Relaxed structures: Ga3Al3B2P8

In Ga3Al3B2P8, every P atom was replaced by As or Sb. Each began in the structure of Ga3Al3B2P8, and the atoms and the lattice relaxed within its symmetry.

Ga3Al3B2P8 (R3m), relaxed in PBEsol:
{"group": "R3m", "cell": {"a": 3.695, "c": 73.363}, "sites": [["Al", "3a", 0, 0, 0.1221], ["Al", "3a", 0, 0, 0.6305], ["Al", "3a", 0, 0, 0.7446], ["B", "3a", 0, 0, 0.0041], ["B", "3a", 0, 0, 0.3722], ["Ga", "3a", 0, 0, 0.2532], ["Ga", "3a", 0, 0, 0.4994], ["Ga", "3a", 0, 0, 0.8763], ["P", "3a", 0, 0, 0.0306], ["P", "3a", 0, 0, 0.1542], ["P", "3a", 0, 0, 0.2851], ["P", "3a", 0, 0, 0.399], ["P", "3a", 0, 0, 0.5312], ["P", "3a", 0, 0, 0.6628], ["P", "3a", 0, 0, 0.7766], ["P", "3a", 0, 0, 0.9082]]}

Ga3Al3B2As8 (R3m), relaxed in PBEsol:
{"group": "R3m", "cell": {"a": 3.852, "c": 76.28}, "sites": [["Al", "3a", 0, 0, 0.1221], ["Al", "3a", 0, 0, 0.6301], ["Al", "3a", 0, 0, 0.7449], ["As", "3a", 0, 0, 0.0308], ["As", "3a", 0, 0, 0.1542], ["As", "3a", 0, 0, 0.285], ["As", "3a", 0, 0, 0.3996], ["As", "3a", 0, 0, 0.5312], ["As", "3a", 0, 0, 0.6625], ["As", "3a", 0, 0, 0.7769], ["As", "3a", 0, 0, 0.9081], ["B", "3a", 0, 0, 0.0039], ["B", "3a", 0, 0, 0.3724], ["Ga", "3a", 0, 0, 0.2531], ["Ga", "3a", 0, 0, 0.4993], ["Ga", "3a", 0, 0, 0.8762]]}

Ga3Al3B2Sb8 (R3m), relaxed in PBEsol:
{"group": "R3m", "cell": {"a": 4.176, "c": 82.715}, "sites": [["Al", "3a", 0, 0, 0.1224], ["Al", "3a", 0, 0, 0.63], ["Al", "3a", 0, 0, 0.745], ["B", "3a", 0, 0, 0.0035], ["B", "3a", 0, 0, 0.3721], ["Ga", "3a", 0, 0, 0.2529], ["Ga", "3a", 0, 0, 0.4995], ["Ga", "3a", 0, 0, 0.8762], ["Sb", "3a", 0, 0, 0.0309], ["Sb", "3a", 0, 0, 0.1545], ["Sb", "3a", 0, 0, 0.2847], ["Sb", "3a", 0, 0, 0.3997], ["Sb", "3a", 0, 0, 0.5313], ["Sb", "3a", 0, 0, 0.6623], ["Sb", "3a", 0, 0, 0.7771], ["Sb", "3a", 0, 0, 0.908]]}

Ga3Al3B2As8 (R3m), held on the lattice of Ga3Al3B2P8, relaxed in r2SCAN:
{"group": "R3m", "cell": {"a": 3.711, "c": 73.409}, "sites": [["Al", "3a", 0, 0, 0.2549], ["Al", "3a", 0, 0, 0.3699], ["Al", "3a", 0, 0, 0.8777], ["As", "3a", 0, 0, 0.092], ["As", "3a", 0, 0, 0.223], ["As", "3a", 0, 0, 0.3377], ["As", "3a", 0, 0, 0.4688], ["As", "3a", 0, 0, 0.6003], ["As", "3a", 0, 0, 0.7151], ["As", "3a", 0, 0, 0.8458], ["As", "3a", 0, 0, 0.9692], ["B", "3a", 0, 0, 0.6279], ["B", "3a", 0, 0, 0.9965], ["Ga", "3a", 0, 0, 0.1237], ["Ga", "3a", 0, 0, 0.5006], ["Ga", "3a", 0, 0, 0.7469]]}

Ga3Al3B2As8 (R3m), held on the lattice of Ga3Al3B2P8, relaxed in PBEsol:
{"group": "R3m", "cell": {"a": 3.695, "c": 73.363}, "sites": [["Al", "3a", 0, 0, 0.255], ["Al", "3a", 0, 0, 0.3696], ["Al", "3a", 0, 0, 0.8777], ["As", "3a", 0, 0, 0.0919], ["As", "3a", 0, 0, 0.2232], ["As", "3a", 0, 0, 0.3374], ["As", "3a", 0, 0, 0.4688], ["As", "3a", 0, 0, 0.6007], ["As", "3a", 0, 0, 0.715], ["As", "3a", 0, 0, 0.8459], ["As", "3a", 0, 0, 0.9692], ["B", "3a", 0, 0, 0.6282], ["B", "3a", 0, 0, 0.9966], ["Ga", "3a", 0, 0, 0.1236], ["Ga", "3a", 0, 0, 0.5005], ["Ga", "3a", 0, 0, 0.7467]]}
